Relaxed structures: GeAs

In GeAs, every Ge atom was replaced by Sn or Pb. Each began in the structure of GeAs, and the atoms and the lattice relaxed within its symmetry.

GeAs (C2/m), relaxed in r2SCAN+rVV10 (VASP):
{"group": "C2/m", "cell": {"a": 15.892, "b": 3.791, "c": 9.59, "beta": 102.51}, "sites": [["As", "4i", 0.0338, 0, 0.3305], ["As", "4i", 0.1564, 0.5, 0.6839], ["As", "4i", 0.1574, 0.5, 0.0428], ["Ge", "4i", 0.068, 0, 0.0897], ["Ge", "4i", 0.1286, 0.5, 0.4222], ["Ge", "4i", 0.2431, 0.5, 0.2877]]}

GeAs (C2/m), relaxed in rev-vdW-DF2 (VASP):
{"group": "C2/m", "cell": {"a": 15.545, "b": 3.854, "c": 9.528, "beta": 99.97}, "sites": [["As", "4i", 0.0304, 0, 0.3347], ["As", "4i", 0.1505, 0.5, 0.6911], ["As", "4i", 0.1618, 0.5, 0.0386], ["Ge", "4i", 0.0688, 0, 0.0887], ["Ge", "4i", 0.1266, 0.5, 0.4255], ["Ge", "4i", 0.2463, 0.5, 0.2847]]}

SnAs (C2/m), relaxed in r2SCAN+rVV10 (VASP):
{"group": "C2/m", "cell": {"a": 16.508, "b": 4.071, "c": 10.078, "beta": 98.2}, "sites": [["As", "4i", 0.0298, 0, 0.3404], ["As", "4i", 0.1413, 0.5, 0.7002], ["As", "4i", 0.1667, 0.5, 0.0394], ["Sn", "4i", 0.073, 0, 0.0943], ["Sn", "4i", 0.1243, 0.5, 0.4348], ["Sn", "4i", 0.2451, 0, 0.72]]}

SnAs (C2/m), relaxed in rev-vdW-DF2 (VASP):
{"group": "C2/m", "cell": {"a": 16.24, "b": 4.13, "c": 10.055, "beta": 96.7}, "sites": [["As", "4i", 0.0266, 0, 0.3423], ["As", "4i", 0.1357, 0.5, 0.7056], ["As", "4i", 0.1705, 0.5, 0.0345], ["Sn", "4i", 0.0741, 0, 0.093], ["Sn", "4i", 0.1227, 0.5, 0.4367], ["Sn", "4i", 0.2421, 0, 0.7225]]}

PbAs (C2/m), relaxed in r2SCAN+rVV10 (VASP):
{"group": "C2/m", "cell": {"a": 16.549, "b": 4.303, "c": 10.226, "beta": 98.97}, "sites": [["As", "4i", 0.0644, 0, 0.5758], ["As", "4i", 0.1243, 0.5, 0.9186], ["As", "4i", 0.1422, 0.5, 0.159], ["Pb", "4i", 0.0158, 0, 0.831], ["Pb", "4i", 0.1519, 0.5, 0.4875], ["Pb", "4i", 0.2484, 0, 0.2287]]}

PbAs (C2/m), relaxed in rev-vdW-DF2 (VASP):
{"group": "C2/m", "cell": {"a": 16.511, "b": 4.346, "c": 10.259, "beta": 97.79}, "sites": [["As", "4i", 0.0651, 0, 0.5744], ["As", "4i", 0.1233, 0.5, 0.9205], ["As", "4i", 0.1373, 0.5, 0.1634], ["Pb", "4i", 0.0149, 0, 0.831], ["Pb", "4i", 0.1546, 0.5, 0.4855], ["Pb", "4i", 0.2463, 0, 0.2295]]}
